Relaxed structures: Cd2Ni3Si

In Cd2Ni3Si, every Ni atom was replaced by Fe, Pt or Au. Each began in the structure of Cd2Ni3Si, and the atoms and the lattice relaxed within its symmetry.

Cd2Ni3Si (R-3m), relaxed in HISS (our DFT code):
{"group": "R-3m", "cell": {"a": 5.09, "c": 10.791}, "sites": [["Cd", "6c", 0, 0, 0.3744], ["Ni", "9d", 0, 0.5, 0.5], ["Si", "3a", 0, 0, 0]]}

Cd2Fe3Si (R-3m), spin-polarized, relaxed in PBEsol (our DFT code):
{"group": "R-3m", "cell": {"a": 5.014, "c": 11.378}, "sites": [["Cd", "6c", 0, 0, 0.376], ["Fe", "9d", 0, 0.5, 0.5], ["Si", "3a", 0, 0, 0]]}

Cd2Fe3Si (R-3m), spin-polarized, relaxed in HISS (our DFT code):
{"group": "R-3m", "cell": {"a": 5.246, "c": 11.694}, "sites": [["Cd", "6c", 0, 0, 0.3767], ["Fe", "9d", 0, 0.5, 0.5], ["Si", "3a", 0, 0, 0]]}

Cd2Fe3Si (R-3m), spin-polarized, relaxed in HSE06 (our DFT code):
{"group": "R-3m", "cell": {"a": 5.243, "c": 11.641}, "sites": [["Cd", "6c", 0, 0, 0.3767], ["Fe", "9d", 0, 0.5, 0.5], ["Si", "3a", 0, 0, 0]]}

Cd2Pt3Si (R-3m), relaxed in HISS (our DFT code):
{"group": "R-3m", "cell": {"a": 5.503, "c": 11.276}, "sites": [["Cd", "6c", 0, 0, 0.377], ["Pt", "9d", 0, 0.5, 0.5], ["Si", "3a", 0, 0, 0]]}

Cd2Pt3Si (R-3m), relaxed in HSE06 (our DFT code):
{"group": "R-3m", "cell": {"a": 5.521, "c": 11.317}, "sites": [["Cd", "6c", 0, 0, 0.377], ["Pt", "9d", 0, 0.5, 0.5], ["Si", "3a", 0, 0, 0]]}

Cd2Au3Si (R-3m), unstable to distortion according to a learned potential, relaxed in PBEsol (our DFT code):
{"group": "R-3m", "cell": {"a": 5.597, "c": 11.931}, "sites": [["Au", "9d", 0, 0.5, 0.5], ["Cd", "6c", 0, 0, 0.3763], ["Si", "3a", 0, 0, 0]]}

Cd2Au3Si (R-3m), unstable to distortion according to a learned potential, relaxed in HSE06 (our DFT code):
{"group": "R-3m", "cell": {"a": 5.641, "c": 12.049}, "sites": [["Au", "9d", 0, 0.5, 0.5], ["Cd", "6c", 0, 0, 0.3755], ["Si", "3a", 0, 0, 0]]}

Cd2Au3Si (R-3m), unstable to distortion according to a learned potential, relaxed in LDA (SIESTA):
{"group": "R-3m", "cell": {"a": 5.554, "c": 11.861}, "sites": [["Au", "9d", 0, 0.5, 0.5], ["Cd", "6c", 0, 0, 0.3772], ["Si", "3a", 0, 0, 0]]}

Cd2Au3Si (R-3m), held on the lattice of Cd2Ni3Si, relaxed in r2SCAN (our DFT code):
{"group": "R-3m", "cell": {"a": 5.067, "c": 10.957}, "sites": [["Au", "9d", 0, 0.5, 0.5], ["Cd", "6c", 0, 0, 0.3779], ["Si", "3a", 0, 0, 0]]}

Cd2Au3Si (R-3m), held on the lattice of Cd2Ni3Si, relaxed in PBEsol (our DFT code):
{"group": "R-3m", "cell": {"a": 5.038, "c": 10.925}, "sites": [["Au", "9d", 0, 0.5, 0.5], ["Cd", "6c", 0, 0, 0.378], ["Si", "3a", 0, 0, 0]]}

Cd2Au3Si (R-3m), held on the lattice of Cd2Ni3Si, relaxed in HSE06 (our DFT code):
{"group": "R-3m", "cell": {"a": 5.105, "c": 10.87}, "sites": [["Au", "9d", 0, 0.5, 0.5], ["Cd", "6c", 0, 0, 0.378], ["Si", "3a", 0, 0, 0]]}
